Relaxed structures: NbS

A uniaxial stress strained NbS along [1-100]. Positive strain is tensile. The atoms and the rest of the lattice relaxed, so that the only stress is the imposed one.

NbS (P63/mmc), relaxed in optB88-vdW (VASP):
{"group": "P6_3/mmc", "cell": {"a": 3.302, "c": 6.68}, "sites": [["Nb", "2a", 0, 0, 0], ["S", "2c", "1/3", "2/3", 0.25]]}

NbS (P63/mmc), relaxed in mBEEF (VASP):
{"group": "P6_3/mmc", "cell": {"a": 3.271, "c": 6.598}, "sites": [["Nb", "2a", 0, 0, 0], ["S", "2c", "1/3", "2/3", 0.25]]}

NbS (P63/mmc), -2% uniaxial strain along [1-100], relaxed in r2SCAN (our DFT code):
{"group": "Cmcm", "cell": {"a": 3.324, "b": 5.598, "c": 6.663}, "sites": [["Nb", "4a", 0, 0, 0], ["S", "4c", 0, 0.3373, 0.75]]}

NbS (P63/mmc), -2% uniaxial strain along [1-100], relaxed in PBEsol (our DFT code):
{"group": "Cmcm", "cell": {"a": 3.281, "b": 5.522, "c": 6.632}, "sites": [["Nb", "4a", 0, 0, 0], ["S", "4c", 0, 0.3374, 0.75]]}

NbS (P63/mmc), -2% uniaxial strain along [1-100], relaxed in mBEEF (VASP):
{"group": "Cmcm", "cell": {"a": 3.296, "b": 5.551, "c": 6.633}, "sites": [["Nb", "4a", 0, 0, 0], ["S", "4c", 0, 0.3373, 0.75]]}

NbS (P63/mmc), -2% uniaxial strain along [1-100], relaxed in r2SCAN+SOC (our DFT code):
{"group": "Cmcm", "cell": {"a": 3.324, "b": 5.598, "c": 6.662}, "sites": [["Nb", "4a", 0, 0, 0], ["S", "4c", 0, 0.3373, 0.75]]}

NbS (P63/mmc), -2% uniaxial strain along [1-100], relaxed in HISS (our DFT code):
{"group": "Cmcm", "cell": {"a": 3.284, "b": 5.536, "c": 6.623}, "sites": [["Nb", "4a", 0, 0, 0], ["S", "4c", 0, 0.3371, 0.75]]}

NbS (P63/mmc), -2% uniaxial strain along [1-100], relaxed in HSE06 (our DFT code):
{"group": "Cmcm", "cell": {"a": 3.292, "b": 5.544, "c": 6.629}, "sites": [["Nb", "4a", 0, 0, 0], ["S", "4c", 0, 0.3376, 0.75]]}

NbS (P63/mmc), -2% uniaxial strain along [1-100], relaxed in LDA (SIESTA):
{"group": "Cmcm", "cell": {"a": 3.272, "b": 5.509, "c": 6.602}, "sites": [["Nb", "4a", 0, 0, 0], ["S", "4c", 0, 0.3374, 0.75]]}

NbS (P63/mmc), -1% uniaxial strain along [1-100], relaxed in r2SCAN (our DFT code):
{"group": "Cmcm", "cell": {"a": 3.311, "b": 5.655, "c": 6.644}, "sites": [["Nb", "4a", 0, 0, 0], ["S", "4c", 0, 0.3354, 0.75]]}

NbS (P63/mmc), -1% uniaxial strain along [1-100], relaxed in PBEsol (our DFT code):
{"group": "Cmcm", "cell": {"a": 3.267, "b": 5.579, "c": 6.616}, "sites": [["Nb", "4a", 0, 0, 0], ["S", "4c", 0, 0.3354, 0.75]]}

NbS (P63/mmc), -1% uniaxial strain along [1-100], relaxed in mBEEF (VASP):
{"group": "Cmcm", "cell": {"a": 3.284, "b": 5.608, "c": 6.615}, "sites": [["Nb", "4a", 0, 0, 0], ["S", "4c", 0, 0.3353, 0.75]]}

NbS (P63/mmc), -1% uniaxial strain along [1-100], relaxed in r2SCAN+SOC (our DFT code):
{"group": "Cmcm", "cell": {"a": 3.311, "b": 5.655, "c": 6.644}, "sites": [["Nb", "4a", 0, 0, 0], ["S", "4c", 0, 0.3353, 0.75]]}

NbS (P63/mmc), -1% uniaxial strain along [1-100], relaxed in HISS (our DFT code):
{"group": "Cmcm", "cell": {"a": 3.272, "b": 5.592, "c": 6.609}, "sites": [["Nb", "4a", 0, 0, 0], ["S", "4c", 0, 0.3352, 0.75]]}

NbS (P63/mmc), -1% uniaxial strain along [1-100], relaxed in HSE06 (our DFT code):
{"group": "Cmcm", "cell": {"a": 3.278, "b": 5.601, "c": 6.616}, "sites": [["Nb", "4a", 0, 0, 0], ["S", "4c", 0, 0.3354, 0.75]]}

NbS (P63/mmc), -1% uniaxial strain along [1-100], relaxed in LDA (SIESTA):
{"group": "Cmcm", "cell": {"a": 3.259, "b": 5.566, "c": 6.585}, "sites": [["Nb", "4a", 0, 0, 0], ["S", "4c", 0, 0.3353, 0.75]]}

NbS (P63/mmc), +1% uniaxial strain along [1-100], relaxed in r2SCAN (our DFT code):
{"group": "Cmcm", "cell": {"a": 3.284, "b": 5.77, "c": 6.614}, "sites": [["Nb", "4a", 0, 0, 0], ["S", "4c", 0, 0.3314, 0.25]]}

NbS (P63/mmc), +1% uniaxial strain along [1-100], relaxed in PBEsol (our DFT code):
{"group": "Cmcm", "cell": {"a": 3.239, "b": 5.692, "c": 6.586}, "sites": [["Nb", "4a", 0, 0, 0], ["S", "4c", 0, 0.3312, 0.25]]}

NbS (P63/mmc), +1% uniaxial strain along [1-100], relaxed in mBEEF (VASP):
{"group": "Cmcm", "cell": {"a": 3.257, "b": 5.721, "c": 6.584}, "sites": [["Nb", "4a", 0, 0, 0], ["S", "4c", 0, 0.3314, 0.25]]}

NbS (P63/mmc), +1% uniaxial strain along [1-100], relaxed in r2SCAN+SOC (our DFT code):
{"group": "Cmcm", "cell": {"a": 3.284, "b": 5.77, "c": 6.613}, "sites": [["Nb", "4a", 0, 0, 0], ["S", "4c", 0, 0.3314, 0.25]]}

NbS (P63/mmc), +1% uniaxial strain along [1-100], relaxed in HISS (our DFT code):
{"group": "Cmcm", "cell": {"a": 3.251, "b": 5.705, "c": 6.577}, "sites": [["Nb", "4a", 0, 0, 0], ["S", "4c", 0, 0.3317, 0.25]]}

NbS (P63/mmc), +1% uniaxial strain along [1-100], relaxed in HSE06 (our DFT code):
{"group": "Cmcm", "cell": {"a": 3.256, "b": 5.714, "c": 6.585}, "sites": [["Nb", "4a", 0, 0, 0], ["S", "4c", 0, 0.3315, 0.25]]}

NbS (P63/mmc), +1% uniaxial strain along [1-100], relaxed in LDA (SIESTA):
{"group": "Cmcm", "cell": {"a": 3.233, "b": 5.678, "c": 6.554}, "sites": [["Nb", "4a", 0, 0, 0], ["S", "4c", 0, 0.3314, 0.25]]}

NbS (P63/mmc), +2% uniaxial strain along [1-100], relaxed in r2SCAN (our DFT code):
{"group": "Cmcm", "cell": {"a": 3.271, "b": 5.827, "c": 6.601}, "sites": [["Nb", "4a", 0, 0, 0], ["S", "4c", 0, 0.3296, 0.25]]}

NbS (P63/mmc), +2% uniaxial strain along [1-100], relaxed in PBEsol (our DFT code):
{"group": "Cmcm", "cell": {"a": 3.224, "b": 5.748, "c": 6.573}, "sites": [["Nb", "4a", 0, 0, 0], ["S", "4c", 0, 0.3293, 0.25]]}

NbS (P63/mmc), +2% uniaxial strain along [1-100], relaxed in optB88-vdW (VASP):
{"group": "Cmcm", "cell": {"a": 3.274, "b": 5.834, "c": 6.651}, "sites": [["Nb", "4a", 0, 0, 0], ["S", "4c", 0, 0.3294, 0.25]]}

NbS (P63/mmc), +2% uniaxial strain along [1-100], relaxed in mBEEF (VASP):
{"group": "Cmcm", "cell": {"a": 3.244, "b": 5.778, "c": 6.572}, "sites": [["Nb", "4a", 0, 0, 0], ["S", "4c", 0, 0.3297, 0.25]]}

NbS (P63/mmc), +2% uniaxial strain along [1-100], relaxed in r2SCAN+SOC (our DFT code):
{"group": "Cmcm", "cell": {"a": 3.271, "b": 5.827, "c": 6.6}, "sites": [["Nb", "4a", 0, 0, 0], ["S", "4c", 0, 0.3296, 0.25]]}

NbS (P63/mmc), +2% uniaxial strain along [1-100], relaxed in HISS (our DFT code):
{"group": "Cmcm", "cell": {"a": 3.243, "b": 5.761, "c": 6.559}, "sites": [["Nb", "4a", 0, 0, 0], ["S", "4c", 0, 0.3303, 0.25]]}

NbS (P63/mmc), +2% uniaxial strain along [1-100], relaxed in HSE06 (our DFT code):
{"group": "Cmcm", "cell": {"a": 3.246, "b": 5.771, "c": 6.568}, "sites": [["Nb", "4a", 0, 0, 0], ["S", "4c", 0, 0.3299, 0.25]]}

NbS (P63/mmc), +2% uniaxial strain along [1-100], relaxed in LDA (SIESTA):
{"group": "Cmcm", "cell": {"a": 3.22, "b": 5.734, "c": 6.539}, "sites": [["Nb", "4a", 0, 0, 0], ["S", "4c", 0, 0.3295, 0.25]]}

NbS (P63/mmc), +2% uniaxial strain along [1-100], other dimensions held, relaxed in r2SCAN (our DFT code):
{"group": "Cmcm", "cell": {"a": 3.298, "b": 5.827, "c": 6.628}, "sites": [["Nb", "4a", 0, 0, 0], ["S", "4c", 0, 0.3307, 0.25]]}

NbS (P63/mmc), +2% uniaxial strain along [1-100], other dimensions held, relaxed in PBEsol (our DFT code):
{"group": "Cmcm", "cell": {"a": 3.253, "b": 5.748, "c": 6.6}, "sites": [["Nb", "4a", 0, 0, 0], ["S", "4c", 0, 0.3306, 0.25]]}

NbS (P63/mmc), +2% uniaxial strain along [1-100], other dimensions held, relaxed in mBEEF (VASP):
{"group": "Cmcm", "cell": {"a": 3.271, "b": 5.778, "c": 6.598}, "sites": [["Nb", "4a", 0, 0, 0], ["S", "4c", 0, 0.3308, 0.25]]}

NbS (P63/mmc), +2% uniaxial strain along [1-100], other dimensions held, relaxed in r2SCAN+SOC (our DFT code):
{"group": "Cmcm", "cell": {"a": 3.298, "b": 5.827, "c": 6.627}, "sites": [["Nb", "4a", 0, 0, 0], ["S", "4c", 0, 0.3307, 0.25]]}

NbS (P63/mmc), +2% uniaxial strain along [1-100], other dimensions held, relaxed in HISS (our DFT code):
{"group": "Cmcm", "cell": {"a": 3.261, "b": 5.761, "c": 6.594}, "sites": [["Nb", "4a", 0, 0, 0], ["S", "4c", 0, 0.331, 0.25]]}

NbS (P63/mmc), +2% uniaxial strain along [1-100], other dimensions held, relaxed in HSE06 (our DFT code):
{"group": "Cmcm", "cell": {"a": 3.266, "b": 5.771, "c": 6.602}, "sites": [["Nb", "4a", 0, 0, 0], ["S", "4c", 0, 0.3307, 0.25]]}

NbS (P63/mmc), +2% uniaxial strain along [1-100], other dimensions held, relaxed in LDA (SIESTA):
{"group": "Cmcm", "cell": {"a": 3.246, "b": 5.734, "c": 6.57}, "sites": [["Nb", "4a", 0, 0, 0], ["S", "4c", 0, 0.3306, 0.25]]}
